Tetragonal Hf4CuAg3Ge8 from first principles

Hf4CuAg3Ge8 was built from HfCuGe2 (P4/nmm) by replacing 75% of the Cu by Ag in an ordered pattern.

How was it computed?
We optimised the atoms and lattice with plane-wave r2SCAN in VASP, keeping the symmetry. For comparison we relaxed it with PBEsol (GPAW) and the machine-learned potential PET-OMAD-S.

Computing times, on virtual CPUs of a shared Intel Xeon server
Method | k-points | One run
r2SCAN (VASP) | 6×6×6 | not given
r2SCAN (GPAW) | 6×6×6 | 12 min on 8 CPUs
PBEsol (GPAW) | 6×6×6 | 3.6 min on 8 CPUs
PET-OMAD-S | n/a | under 1 s on 1 CPU
One run is the wall time to compute the 16-atom cell from scratch, at fixed geometry with those k-points, plus any analysis of its bands, orbitals and charges, which differs between methods.

The density of states is a broadened average over interpolated bands, and can be 20% or more from the value at the Fermi level itself. The k-mesh alone can make changes of about 3% in the density of states, so its trend here is hardly resolved.

Where are the atoms?
Tetragonal, I-42m (No. 121), with a = 5.401 Å, c = 18.947 Å
Ag 4c (0, 1/2, 0), 2a (0, 0, 0)
Cu 2b (0, 0, 1/2)
Ge 4d (0, 1/2, 1/4), 4e (0, 0, 0.2499), 8i (0.243, 0.243, 0.4005)
Hf 8i (0.248, 0.248, 0.1370)

What is known of its stability?
At 0 K, PET-OMAD-S finds no imaginary vibration in a supercell of 64 atoms. Its r2SCAN energy of mixing from HfCuGe2 and HfAgGe2 in the P4/nmm structure is +15 meV/atom.

What does the calculation predict?
Property | Method and value
Formation energy (eV/atom) | r2SCAN gives −0.304, PBEsol gives −0.391, PET-OMAD-S gives −0.393
Volume per atom (Å³) | r2SCAN gives 17.27, PBEsol gives 16.98, PET-OMAD-S gives 16.94
Bulk modulus (GPa) | PET-OMAD-S gives 119
Density of states within 0.4 eV of E_F (states/eV per atom) | r2SCAN gives 0.36, PBEsol gives 0.37

It has no band gap in r2SCAN, and the states at the Fermi level are mainly Hf d and Ge p.